Crystal record: SbNbTe4 (Cmmm)

This crystal was derived from SbNbS4 (Cmmm; itself made from IrO2 by substitution) by replacing S by Te.

The DFT code relaxed the cell in PBEsol, with the DFT code's soft PAW datasets, plane waves to 420 eV, Gaussian smearing of 0.1 eV. That geometry also served for r2SCAN. A copy was also relaxed with the machine-learned potential SevenNet-0.

Computing times, on virtual CPUs of a shared Intel Xeon (Granite Rapids) server
Method | k-points | One run
PBEsol | 6×6×10 | 3.3 min on 1 CPU
r2SCAN | 6×6×10 | 2.6 min on 1 CPU
HSE06 | 3×3×6 | 3.6 min on 2 CPUs
SevenNet-0 | n/a | under 1 s on 1 CPU
One run is the wall time to compute the 6-atom cell from scratch, at fixed geometry with those k-points, plus any analysis of its bands, orbitals and charges, which differs between methods.

A machine-learned potential finds that this structure, once disturbed, distorts and gains at least 116 meV per atom. The density of states is a broadened average over interpolated bands, and can be 20% or more from the value at the Fermi level itself.

The crystal is orthorhombic (Cmmm). Its primitive cell in extended XYZ format, in Å:
6
Lattice="4.9708 -4.9653 0 4.9708 4.9653 0 0 0 3.9476" pbc="T T T"
Te 4.971 2.21 0
Te 8.016 0 1.974
Te 4.971 -2.21 0
Te 1.925 0 1.974
Nb 0 0 0
Sb 4.971 0 1.974

At 0 K, SevenNet-0 finds it unstable, with imaginary vibration at the zone centre (down to 50i cm⁻¹).

Method | Formation energy (eV/atom) | Volume per atom (Å³) | Density of states at E_F (states/eV per atom)
PBEsol | 0.017 | 32.48 | 0.47
SevenNet-0 | −0.115 | 34.60 | n/a
r2SCAN | n/a | n/a | 0.38

It has no band gap in PBEsol, and the states at the Fermi level are mainly Te p and Nb d.